Relaxed structures: Mg2Cd3ZnO6

A uniaxial stress strained Mg2Cd3ZnO6 along [010]. Positive strain is tensile. Indices refer to the conventional cell of the ordered crystal (P2/m). The atoms and the rest of the lattice relaxed, so that the only stress is the imposed one.

Mg2Cd3ZnO6 (P2/m), unstable to distortion according to a learned potential, relaxed in PBEsol (VASP):
{"group": "P2/m", "cell": {"a": 5.578, "b": 3.187, "c": 7.979, "beta": 90.99}, "sites": [["Cd", "1a", 0, 0, 0], ["Cd", "2m", 0.3369, 0, 0.6727], ["Mg", "2n", 0.185, 0.5, 0.3473], ["O", "1c", 0, 0, 0.5], ["O", "1h", 0.5, 0.5, 0.5], ["O", "2m", 0.2918, 0, 0.1968], ["O", "2n", 0.2192, 0.5, 0.857], ["Zn", "1e", 0.5, 0.5, 0]]}

Mg2Cd3ZnO6 (P2/m), -0.5% uniaxial strain along [010], relaxed in r2SCAN (VASP):
{"group": "P2/m", "cell": {"a": 5.604, "b": 3.171, "c": 8.02, "beta": 90.83}, "sites": [["Cd", "1a", 0, 0, 0], ["Cd", "2m", 0.3364, 0, 0.6732], ["Mg", "2n", 0.1876, 0.5, 0.3489], ["O", "1c", 0, 0, 0.5], ["O", "1h", 0.5, 0.5, 0.5], ["O", "2m", 0.2908, 0, 0.1988], ["O", "2n", 0.2213, 0.5, 0.8587], ["Zn", "1e", 0.5, 0.5, 0]]}

Mg2Cd3ZnO6 (P2/m), -0.5% uniaxial strain along [010], relaxed in PBEsol (VASP):
{"group": "P2/m", "cell": {"a": 5.587, "b": 3.171, "c": 7.991, "beta": 90.94}, "sites": [["Cd", "1a", 0, 0, 0], ["Cd", "2m", 0.337, 0, 0.6729], ["Mg", "2n", 0.1851, 0.5, 0.3477], ["O", "1c", 0, 0, 0.5], ["O", "1h", 0.5, 0.5, 0.5], ["O", "2m", 0.2917, 0, 0.1968], ["O", "2n", 0.2198, 0.5, 0.8574], ["Zn", "1e", 0.5, 0.5, 0]]}

Mg2Cd3ZnO6 (P2/m), -1% uniaxial strain along [010], relaxed in r2SCAN (VASP):
{"group": "P2/m", "cell": {"a": 5.612, "b": 3.155, "c": 8.032, "beta": 90.77}, "sites": [["Cd", "1a", 0, 0, 0], ["Cd", "2m", 0.3365, 0, 0.6733], ["Mg", "2n", 0.1876, 0.5, 0.3493], ["O", "1c", 0, 0, 0.5], ["O", "1h", 0.5, 0.5, 0.5], ["O", "2m", 0.2906, 0, 0.1988], ["O", "2n", 0.2219, 0.5, 0.859], ["Zn", "1e", 0.5, 0.5, 0]]}

Mg2Cd3ZnO6 (P2/m), -1% uniaxial strain along [010], relaxed in PBEsol (VASP):
{"group": "P2/m", "cell": {"a": 5.596, "b": 3.155, "c": 8.004, "beta": 90.89}, "sites": [["Cd", "1a", 0, 0, 0], ["Cd", "2m", 0.3371, 0, 0.673], ["Mg", "2n", 0.1852, 0.5, 0.3481], ["O", "1c", 0, 0, 0.5], ["O", "1h", 0.5, 0.5, 0.5], ["O", "2m", 0.2916, 0, 0.1968], ["O", "2n", 0.2204, 0.5, 0.8578], ["Zn", "1e", 0.5, 0.5, 0]]}

Mg2Cd3ZnO6 (P2/m), -1.5% uniaxial strain along [010], relaxed in r2SCAN (VASP):
{"group": "P2/m", "cell": {"a": 5.621, "b": 3.139, "c": 8.044, "beta": 90.73}, "sites": [["Cd", "1a", 0, 0, 0], ["Cd", "2m", 0.3366, 0, 0.6734], ["Mg", "2n", 0.1876, 0.5, 0.3497], ["O", "1c", 0, 0, 0.5], ["O", "1h", 0.5, 0.5, 0.5], ["O", "2m", 0.2905, 0, 0.1989], ["O", "2n", 0.2225, 0.5, 0.8594], ["Zn", "1e", 0.5, 0.5, 0]]}

Mg2Cd3ZnO6 (P2/m), -1.5% uniaxial strain along [010], relaxed in PBEsol (VASP):
{"group": "P2/m", "cell": {"a": 5.605, "b": 3.139, "c": 8.016, "beta": 90.86}, "sites": [["Cd", "1a", 0, 0, 0], ["Cd", "2m", 0.3372, 0, 0.6731], ["Mg", "2n", 0.1853, 0.5, 0.3484], ["O", "1c", 0, 0, 0.5], ["O", "1h", 0.5, 0.5, 0.5], ["O", "2m", 0.2914, 0, 0.1969], ["O", "2n", 0.221, 0.5, 0.8582], ["Zn", "1e", 0.5, 0.5, 0]]}

Mg2Cd3ZnO6 (P2/m), -1.5% uniaxial strain along [010], other dimensions held, relaxed in PBEsol (VASP):
{"group": "P2/m", "cell": {"a": 5.578, "b": 3.139, "c": 7.978, "beta": 90.95}, "sites": [["Cd", "1a", 0, 0, 0], ["Cd", "2m", 0.3369, 0, 0.6727], ["Mg", "2n", 0.1842, 0.5, 0.3476], ["O", "1c", 0, 0, 0.5], ["O", "1h", 0.5, 0.5, 0.5], ["O", "2m", 0.2928, 0, 0.196], ["O", "2n", 0.2189, 0.5, 0.8572], ["Zn", "1e", 0.5, 0.5, 0]]}
